Relaxed structures: Ga3BN2As2

In Ga3BN2As2, a fraction x of the B atoms was replaced by Al. Every composition used one cell of 16 atoms with 2 of these sites, and the atoms and the lattice relaxed.

Ga3BN2As2 (P1), relaxed in r2SCAN (VASP):
16
Lattice="6.3961 1.7264 0.0481 3.6153 -1.7275 5.328 0.0009 -6.909 -0.0004" pbc="T T T"
B 2.788 -5.181 0.673
B 2.788 -1.726 0.673
Ga 6.219 -3.454 0.779
Ga 6.219 0 0.779
As 4.772 -5.181 1.418
As 4.771 -1.727 1.418
N 1.652 -5.182 1.744
N 1.652 -1.728 1.744
Ga 8.113 -5.185 3.003
Ga 8.113 -1.73 3.003
Ga 4.28 -5.183 3.689
Ga 4.279 -1.729 3.69
N 3.364 -6.91 4.059
N 3.363 -3.456 4.06
As 6.36 -5.181 4.792
As 6.36 -1.727 4.792

Ga3BN2As2 (started in P1), relaxed in PBEsol (VASP) (doubtful: it relaxed to a cell whose proportions differ from the given one's by over 8%):
{"group": "Cm", "cell": {"a": 12.814, "b": 3.425, "c": 5.977, "beta": 117.57}, "sites": [["As", "2a", 0.1922, 0, 0.8944], ["As", "2a", 0.4285, 0.5, 0.2615], ["B", "2a", 0.2445, 0.5, 0.1235], ["Ga", "2a", 0.0175, 0.5, 0.1374], ["Ga", "2a", 0.2546, 0, 0.5533], ["Ga", "2a", 0.4847, 0.5, 0.6921], ["N", "2a", 0.2001, 0.5, 0.3256], ["N", "2a", 0.428, 0, 0.7622]]}

Ga3AlN2As2 (P1), relaxed in r2SCAN (VASP):
16
Lattice="6.7158 1.808 -0.0341 3.7255 -1.8074 5.3934 -0.0001 -7.2315 -0.0006" pbc="T T T"
Al 2.934 -5.423 0.666
Ga 6.56 -3.617 0.746
Al 2.934 -1.807 0.667
Ga 6.56 -0.001 0.746
As 5.199 -5.425 1.368
As 5.199 -1.809 1.368
N 1.584 -5.423 1.955
N 1.584 -1.808 1.955
Ga 8.443 -5.423 3.039
Ga 8.443 -1.807 3.039
Ga 4.39 -5.422 3.643
Ga 4.39 -1.807 3.643
N 3.485 -7.231 4.083
N 3.485 -3.615 4.083
As 6.558 -5.422 4.594
As 6.558 -1.807 4.594

Ga3AlN2As2 (P1), relaxed in PBEsol (VASP) (doubtful: it relaxed to a cell whose proportions differ from the given one's by over 8%):
16
Lattice="6.7511 1.797 -0.0671 3.7185 -1.7969 5.3492 -0.0001 -7.1876 0.0001" pbc="T T T"
Al 2.942 -5.391 0.667
Ga 6.616 -3.593 0.707
Al 2.942 -1.797 0.667
Ga 6.616 0 0.707
As 5.225 -5.39 1.327
As 5.225 -1.796 1.327
N 1.578 -5.391 1.95
N 1.578 -1.797 1.95
Ga 8.472 -5.391 2.986
Ga 8.472 -1.797 2.986
Ga 4.379 -5.391 3.602
Ga 4.379 -1.797 3.602
N 3.481 -7.188 4.048
N 3.481 -3.594 4.048
As 6.566 -5.391 4.522
As 6.566 -1.797 4.522
